Monoclinic Zr2V2C3 from first principles

The starting structure is a calculated one, made by putting other elements into a structure from the Materials Project or the Crystallography Open Database and relaxing it with the learned potential PET-OMat.

VASP relaxed the cell in r2SCAN, with PBE PAW potentials (C, V_sv, Zr_sv), a 520 eV cutoff, Gaussian smearing of 0.1 eV. That geometry also served for RPA@r2SCAN (VASP). A copy was also relaxed with PBEsol (GPAW).

Computing times, on virtual CPUs of a shared Intel Xeon server
Method | k-points | One run
r2SCAN (VASP) | 12×12×7 | not given
r2SCAN (GPAW) | 12×12×7 | 7.8 min on 8 CPUs
PBEsol (GPAW) | 12×12×7 | 2.8 min on 8 CPUs
RPA@r2SCAN (VASP) | n/a | not given
PBEsol+DMFT (w2dynamics) | 12×8×12 | not given
One run is the wall time to compute the 7-atom cell from scratch, at fixed geometry with those k-points, plus any analysis of its bands, orbitals and charges, which differs between methods. The RPA's time for a cell covers about twenty starts of its program, on the primitive cell and several k-meshes, which count as one run. DMFT's k-points and times are for primitive cells, which can have fewer atoms, and one run covers its bands and all the iterations of its loop.

The formation energy's elemental references include diamond-cubic C. The RPA's numerical error is about 5 meV per atom in a crystal with a clear gap and 15 in one without, or at times three times that, so it doesn't resolve smaller differences. The density of states is a broadened average over interpolated bands, and can be 20% or more from the value at the Fermi level itself.

The crystal is monoclinic (C2/m). Its primitive cell in JSON:
{"lattice_angstrom": [[5.4529, -1.5885, -0.0226], [5.4529, 1.5885, -0.0226], [-1.6934, 0.0, 5.0339]], "species": ["C", "C", "C", "V", "V", "Zr", "Zr"], "fractional": [[0.0, 0.0, 0.0], [0.2476, 0.2476, 0.7357], [0.7524, 0.7524, 0.2643], [0.1516, 0.1516, 0.339], [0.8484, 0.8484, 0.661], [0.3882, 0.3882, 0.162], [0.6118, 0.6118, 0.838]]}

At 0 K, the machine-learned potential PET-OMAD-S finds no imaginary vibration in a supercell of 56 atoms.

Method | Formation energy (eV/atom) | Volume per atom (Å³) | Density of states at E_F (states/eV per atom)
r2SCAN | −0.870 | 12.44 | 0.39
PBEsol | −0.768 | 12.17 | 0.42
RPA@r2SCAN | −0.778 | n/a | n/a

It has no band gap in r2SCAN, and the states at the Fermi level are mainly V d and Zr d. Dynamical mean-field theory (PBEsol+DMFT in w2dynamics; U = 4.9 eV and J = 0.64 eV on V d) describes the paramagnet at 600 K. Such results depend on U and J. The paramagnet is a Fermi liquid. It has a mass enhancement of 1.1 and no large unscreened d moment.